Relaxed structures: HgMg4S5

A uniaxial stress strained HgMg4S5 along [110]. Positive strain is tensile. Indices refer to the conventional cell of the ordered crystal (I-4). On the cubic axes of the simpler crystal in which Mg and Hg aren't told apart, [110] is of the type <210>. The atoms and the rest of the lattice relaxed, so that the only stress is the imposed one.

HgMg4S5 (I-4), +1.5% uniaxial strain along [110], relaxed in HSE06 (VASP):
{"group": "C2", "cell": {"a": 12.728, "b": 5.66, "c": 9.044, "beta": 134.28}, "sites": [["Hg", "2a", 0, 0.9987, 0], ["Mg", "4c", 0.0995, 0.4979, 0.7977], ["Mg", "4c", 0.1981, 0.0005, 0.5988], ["S", "2b", 0, 0.251, 0.5], ["S", "4c", 0.1039, 0.7402, 0.3111], ["S", "4c", 0.2071, 0.2616, 0.103]]}

HgMg4S5 (I-4), +1.5% uniaxial strain along [110], relaxed in PBEsol (VASP):
{"group": "C2", "cell": {"a": 12.691, "b": 5.642, "c": 9.016, "beta": 134.27}, "sites": [["Hg", "2a", 0, 0.9987, 0], ["Mg", "4c", 0.0996, 0.4974, 0.7981], ["Mg", "4c", 0.1983, 0.0009, 0.5989], ["S", "2b", 0, 0.2511, 0.5], ["S", "4c", 0.1034, 0.7413, 0.3101], ["S", "4c", 0.2067, 0.2606, 0.103]]}

HgMg4S5 (I-4), +1.5% uniaxial strain along [110], relaxed in r2SCAN (VASP):
{"group": "C2", "cell": {"a": 12.721, "b": 5.658, "c": 9.038, "beta": 134.28}, "sites": [["Hg", "2a", 0, 0.9986, 0], ["Mg", "4c", 0.0995, 0.4977, 0.7975], ["Mg", "4c", 0.1979, 0.0007, 0.5986], ["S", "2b", 0, 0.251, 0.5], ["S", "4c", 0.1043, 0.7392, 0.3122], ["S", "4c", 0.2078, 0.2627, 0.1033]]}

HgMg4S5 (I-4), +3% uniaxial strain along [110], relaxed in HSE06 (VASP):
{"group": "C2", "cell": {"a": 12.706, "b": 5.606, "c": 9.079, "beta": 133.64}, "sites": [["Hg", "2a", 0, 0.9974, 0], ["Mg", "4c", 0.0996, 0.4969, 0.7979], ["Mg", "4c", 0.1981, 0.9996, 0.5989], ["S", "2b", 0, 0.252, 0.5], ["S", "4c", 0.1038, 0.7411, 0.3108], ["S", "4c", 0.2071, 0.2627, 0.1029]]}

HgMg4S5 (I-4), +3% uniaxial strain along [110], relaxed in PBEsol (VASP):
{"group": "C2", "cell": {"a": 12.668, "b": 5.586, "c": 9.049, "beta": 133.61}, "sites": [["Hg", "2a", 0, 0.9974, 0], ["Mg", "4c", 0.0997, 0.4964, 0.7983], ["Mg", "4c", 0.1983, 0.9999, 0.599], ["S", "2b", 0, 0.2522, 0.5], ["S", "4c", 0.1033, 0.7422, 0.3098], ["S", "4c", 0.2067, 0.2617, 0.103]]}

HgMg4S5 (I-4), +3% uniaxial strain along [110], relaxed in r2SCAN (VASP):
{"group": "C2", "cell": {"a": 12.7, "b": 5.603, "c": 9.073, "beta": 133.64}, "sites": [["Hg", "2a", 0, 0.9971, 0], ["Mg", "4c", 0.0996, 0.4967, 0.7978], ["Mg", "4c", 0.198, 0.9998, 0.5988], ["S", "2b", 0, 0.2521, 0.5], ["S", "4c", 0.1042, 0.7401, 0.3119], ["S", "4c", 0.2078, 0.2638, 0.1033]]}

HgMg4S5 (I-4), +4.5% uniaxial strain along [110], relaxed in HSE06 (VASP):
{"group": "C2", "cell": {"a": 12.693, "b": 5.548, "c": 9.127, "beta": 133.08}, "sites": [["Hg", "2a", 0, 0.9962, 0], ["Mg", "4c", 0.0996, 0.4958, 0.7981], ["Mg", "4c", 0.1981, 0.9986, 0.5989], ["S", "2b", 0, 0.2532, 0.5], ["S", "4c", 0.1036, 0.742, 0.3104], ["S", "4c", 0.2072, 0.2638, 0.103]]}

HgMg4S5 (I-4), +4.5% uniaxial strain along [110], relaxed in PBEsol (VASP):
{"group": "C2", "cell": {"a": 12.66, "b": 5.523, "c": 9.1, "beta": 133.08}, "sites": [["Hg", "2a", 0, 0.9962, 0], ["Mg", "4c", 0.0997, 0.4951, 0.7986], ["Mg", "4c", 0.1983, 0.9988, 0.5991], ["S", "2b", 0, 0.2536, 0.5], ["S", "4c", 0.1031, 0.7432, 0.3094], ["S", "4c", 0.2068, 0.2629, 0.1031]]}

HgMg4S5 (I-4), +4.5% uniaxial strain along [110], relaxed in r2SCAN (VASP):
{"group": "C2", "cell": {"a": 12.691, "b": 5.543, "c": 9.123, "beta": 133.1}, "sites": [["Hg", "2a", 0, 0.9957, 0], ["Mg", "4c", 0.0996, 0.4956, 0.7981], ["Mg", "4c", 0.1979, 0.9989, 0.5989], ["S", "2b", 0, 0.2533, 0.5], ["S", "4c", 0.104, 0.741, 0.3116], ["S", "4c", 0.2078, 0.265, 0.1033]]}

HgMg4S5 (I-4), +4.5% uniaxial strain along [110], other dimensions held, relaxed in HSE06 (VASP):
{"group": "C2", "cell": {"a": 12.759, "b": 5.71, "c": 9.227, "beta": 133.74}, "sites": [["Hg", "2a", 0, 0.0041, 0], ["Mg", "4c", 0.0991, 0.5017, 0.4009], ["Mg", "4c", 0.1984, 0.004, 0.7981], ["S", "2b", 0, 0.2468, 0.5], ["S", "4c", 0.1041, 0.7368, 0.8971], ["S", "4c", 0.2067, 0.2571, 0.3103]]}

HgMg4S5 (I-4), +4.5% uniaxial strain along [110], other dimensions held, relaxed in PBEsol (VASP):
{"group": "C2", "cell": {"a": 12.723, "b": 5.694, "c": 9.201, "beta": 133.74}, "sites": [["Hg", "2a", 0, 0.0042, 0], ["Mg", "4c", 0.0992, 0.5015, 0.4008], ["Mg", "4c", 0.1987, 0.0047, 0.7985], ["S", "2b", 0, 0.2465, 0.5], ["S", "4c", 0.1037, 0.7376, 0.8971], ["S", "4c", 0.2061, 0.2558, 0.3093]]}

HgMg4S5 (I-4), +4.5% uniaxial strain along [110], other dimensions held, relaxed in r2SCAN (VASP):
{"group": "C2", "cell": {"a": 12.751, "b": 5.709, "c": 9.221, "beta": 133.74}, "sites": [["Hg", "2a", 0, 0.0047, 0], ["Mg", "4c", 0.099, 0.5015, 0.4009], ["Mg", "4c", 0.1983, 0.0042, 0.7979], ["S", "2b", 0, 0.2467, 0.5], ["S", "4c", 0.1045, 0.7355, 0.8968], ["S", "4c", 0.2076, 0.2581, 0.3116]]}
